Magnetic moments of Li3Fe2F7 (C2/c)

The starting structure is Materials Project mp-777444.

Method
VASP relaxed the atoms and the lattice in PBE+U, with PBE PAW potentials (Li_sv, F, Fe_pv), a 520 eV cutoff, Gaussian smearing of 0.05 eV, U = 5.3 eV on Fe d and 5×5×2 k-points along the computed cell's own vectors. r2SCAN was run once at that geometry, with no U, from the same starting spins. The spins are collinear and spin–orbit coupling is left out, so no moment has an orbital part. An atom's moment is the part within a sphere round it, so the atoms' moments needn't add up to the cell's. In a test, such moments on V to Ni lay typically 0.2 to 0.4 μB from measured ordered moments. In a test, a search of spin orders like the one below ended with antiparallel spins for three in four known antiferromagnets, and with parallel ones for seven in eight ferromagnets.

Computing times, on virtual CPUs of a shared server
Method | k-points | Work | Runs | Total CPU time
PBE+U (VASP) | 5×5×2 | 1 cell of 24 atoms, relaxed | 7 | 13 h
r2SCAN (VASP) | 5×5×2 | 1 cell of 24 atoms, fixed geometry | 1 | 4 h
A total includes any relaxation, mostly from another method's geometry, and further runs for band edges, spin states, other properties or references, whose cells and meshes can differ.

The PBE+U formation energy is against the pure elements, each relaxed by the same method but with no U on Fe. It includes the fitted corrections of Wang et al. (2021) that the Materials Project uses: −0.462 eV for each F and −2.256 eV for each Fe. In a test on known compounds, such values lay typically 0.05 eV per atom from measured enthalpies, and over 0.18 in one case of ten. It doesn't show whether the crystal is stable against other compounds.

Structure
The crystal is monoclinic (C2/c). Its 24-atom cell in POSCAR format:
Li3Fe2F7
1.0
5.3413 -2.5788 0.0114
5.3413 2.5788 0.0114
-1.9425 0 9.9262
Li F Fe
6 14 4
Direct
0.6793 0.1939 0.3522
0.1939 0.6793 0.8522
0.5 0 0
0 0.5 0.5
0.8061 0.3207 0.1478
0.3207 0.8061 0.6478
0.418 0.2639 0.4647
0.8299 0.7487 0.3264
0.8183 0.0023 0.1172
0.2639 0.418 0.9647
0.7487 0.8299 0.8264
0.0023 0.8183 0.6172
0.9977 0.1817 0.3828
0.2513 0.1701 0.1736
0.7361 0.582 0.0353
0.1817 0.9977 0.8828
0.4502 0.5498 0.25
0.1701 0.2513 0.6736
0.582 0.7361 0.5353
0.5498 0.4502 0.75
0.0791 0.5895 0.1547
0.5895 0.0791 0.6547
0.4105 0.9209 0.3453
0.9209 0.4105 0.8453

Spin moments in μB, in the same order of atoms:
PBE+U: 0.00 0.00 0.00 0.00 0.00 0.00 −0.04 −0.01 0.03 0.04 0.01 −0.03 −0.03 0.01 0.04 0.03 0.00 −0.01 −0.04 0.00 3.78 −3.78 −3.78 3.78
r2SCAN: 0.00 0.00 0.00 0.00 0.00 0.00 −0.05 −0.02 0.05 0.05 0.02 −0.05 −0.05 0.02 0.05 0.05 0.00 −0.02 −0.05 0.00 3.69 −3.69 −3.69 3.69

Results
Property | Method and value
Net spin moment of the 24-atom cell | PBE+U gives 0.00 μB, r2SCAN gives 0.00 μB
Formation energy | PBE+U gives −2.860 eV/atom
Volume | PBE+U gives 11.40 Å³ per atom

In PBE+U the state given has antiparallel spins that cancel, and a gap at the computed k-points. Its spins started with sizes of 5 μB on Fe. The crystal was first relaxed from a start with parallel spins, and two other patterns of signs were then tried at that geometry. The lower lay 6 meV per atom of Fe below the first state, so it was relaxed in its turn and is the one given. The first had parallel spins, with a net moment of 16.00 μB for this cell. So small a difference leaves the true order open. The relaxation kept the symmetry of the atoms and their starting spins. Any distortions of under 0.02 Å were then averaged out.